Relaxed structures: GaAlB2N4

A uniaxial stress strained GaAlB2N4 along [001]. Positive strain is tensile. Indices refer to the conventional cell of the ordered crystal (Cm). The atoms and the rest of the lattice relaxed, so that the only stress is the imposed one.

GaAlB2N4 (Cm), -3% uniaxial strain along [001], relaxed in PBEsol (VASP):
{"group": "Cm", "cell": {"a": 10.479, "b": 2.849, "c": 4.864, "beta": 116.38}, "sites": [["Al", "2a", 0.4956, 0, 0.8227], ["B", "2a", 0.0059, 0, 0.3436], ["B", "2a", 0.2458, 0.5, 0.3987], ["Ga", "2a", 0.2594, 0, 0.9283], ["N", "2a", 0.1842, 0, 0.4922], ["N", "2a", 0.188, 0.5, 0.0555], ["N", "2a", 0.4228, 0.5, 0.5608], ["N", "2a", 0.4584, 0, 0.1583]]}

GaAlB2N4 (Cm), -1.5% uniaxial strain along [001], relaxed in PBEsol (VASP):
{"group": "Cm", "cell": {"a": 10.494, "b": 2.837, "c": 4.94, "beta": 116.92}, "sites": [["Al", "2a", 0.4945, 0, 0.8237], ["B", "2a", 0.0061, 0, 0.343], ["B", "2a", 0.2466, 0.5, 0.3986], ["Ga", "2a", 0.258, 0, 0.9268], ["N", "2a", 0.1852, 0, 0.4934], ["N", "2a", 0.1878, 0.5, 0.0576], ["N", "2a", 0.4238, 0.5, 0.5597], ["N", "2a", 0.4581, 0, 0.1572]]}

GaAlB2N4 (Cm), +1.5% uniaxial strain along [001], relaxed in PBEsol (VASP):
{"group": "Cm", "cell": {"a": 10.525, "b": 2.818, "c": 5.09, "beta": 117.99}, "sites": [["Al", "2a", 0.4923, 0, 0.8249], ["B", "2a", 0.0067, 0, 0.3417], ["B", "2a", 0.2481, 0.5, 0.3985], ["Ga", "2a", 0.2554, 0, 0.9246], ["N", "2a", 0.187, 0, 0.4955], ["N", "2a", 0.1873, 0.5, 0.0612], ["N", "2a", 0.4254, 0.5, 0.5579], ["N", "2a", 0.4577, 0, 0.1557]]}

GaAlB2N4 (Cm), +3% uniaxial strain along [001], relaxed in PBEsol (VASP):
{"group": "Cm", "cell": {"a": 10.541, "b": 2.81, "c": 5.165, "beta": 118.53}, "sites": [["Al", "2a", 0.4912, 0, 0.825], ["B", "2a", 0.0072, 0, 0.341], ["B", "2a", 0.2488, 0.5, 0.3984], ["Ga", "2a", 0.2542, 0, 0.924], ["N", "2a", 0.187, 0.5, 0.0627], ["N", "2a", 0.1879, 0, 0.4963], ["N", "2a", 0.426, 0.5, 0.5574], ["N", "2a", 0.4576, 0, 0.1552]]}

GaAlB2N4 (Cm), +3% uniaxial strain along [001], other dimensions held, relaxed in PBEsol (VASP):
{"group": "Cm", "cell": {"a": 10.578, "b": 2.827, "c": 5.165, "beta": 118.15}, "sites": [["Al", "2a", 0.492, 0, 0.825], ["B", "2a", 0.0069, 0, 0.341], ["B", "2a", 0.2484, 0.5, 0.3981], ["Ga", "2a", 0.2548, 0, 0.9247], ["N", "2a", 0.1872, 0, 0.4958], ["N", "2a", 0.1873, 0.5, 0.0625], ["N", "2a", 0.4257, 0.5, 0.558], ["N", "2a", 0.4575, 0, 0.155]]}
